Ti5Mn3 (P4/mmm)

This crystal was derived from Ta5Mn3 (P4/mmm) by replacing Ta by Zr, then replacing Zr by Ti.

Method
VASP relaxed the cell in PBEsol, with PBE PAW potentials (Ti_sv, Mn_pv), a 500 eV cutoff, Gaussian smearing of 0.1 eV. That geometry also served for r2SCAN (VASP). A copy was also relaxed with the machine-learned potential PET-OMat-S.

Computing times, on virtual CPUs of a shared Intel Xeon server
Method | k-points | One run
PBEsol (VASP) | 12×12×3 | 88 s on 4 CPUs
r2SCAN (VASP) | 12×12×3 | 4.6 min on 2 CPUs
PET-OMat-S | n/a | under 1 s on 1 CPU
One run is the wall time to compute the 8-atom cell from scratch, at fixed geometry with those k-points, plus any analysis of its bands, orbitals and charges, which differs between methods.

The properties listed below are for a state with no moment on Mn. The formation energy's elemental references include antiferromagnetic fcc Mn. Optical values are for the mean permittivity over polarisations, from direct transitions, broadened by 0.1 eV or more, and lack excitons, local fields and phonons. They have a k-mesh of their own (18×18×4), which can leave them a few per cent off. Free electrons have Gaussian fillings of 0.2 eV here, and an assumed damping of 0.1 eV. In tests on known metals, the reflectance of orange or red light was typically 5 points off, but up to 30 in coloured ones such as copper and gold. In tests on known crystals, the index and extinction at 193 nm were typically 0.1 off, and at times 0.6. The density of states is a broadened average over interpolated bands, and can be 20% or more from the value at the Fermi level itself.

Structure
The crystal is tetragonal (P4/mmm). Its primitive cell in fractional coordinates:
a, b, c = 2.978, 2.978, 12.343 Å; α, β, γ = 90°, 90°, 90°
Mn 0 0 0.5
Mn 0.5 0.5 0.1234
Mn 0.5 0.5 0.8766
Ti 0 0 0
Ti 0 0 0.2297
Ti 0 0 0.7703
Ti 0.5 0.5 0.387
Ti 0.5 0.5 0.613

Properties
Property | Method and value
Formation energy (eV/atom) | PBEsol gives −0.216, PET-OMat-S gives −0.223
Volume per atom (Å³) | PBEsol gives 13.68, PET-OMat-S gives 14.29
Reflectance at 589 nm (%) | PBEsol gives 61.2, r2SCAN gives 54.8
Refractive index at 589 nm | PBEsol gives 4.62, r2SCAN gives 4.46
Extinction coefficient at 193 nm | PBEsol gives 2.28, r2SCAN gives 2.44
Bulk modulus (GPa) | PET-OMat-S gives 136
Density of states at E_F (states/eV per atom) | PBEsol gives 1.33, r2SCAN gives 1.14

It has no band gap in PBEsol, and the states at the Fermi level are mainly Ti d and Mn d.

Stability
At 0 K, PET-OMat-S finds no imaginary vibration in a supercell of 32 atoms.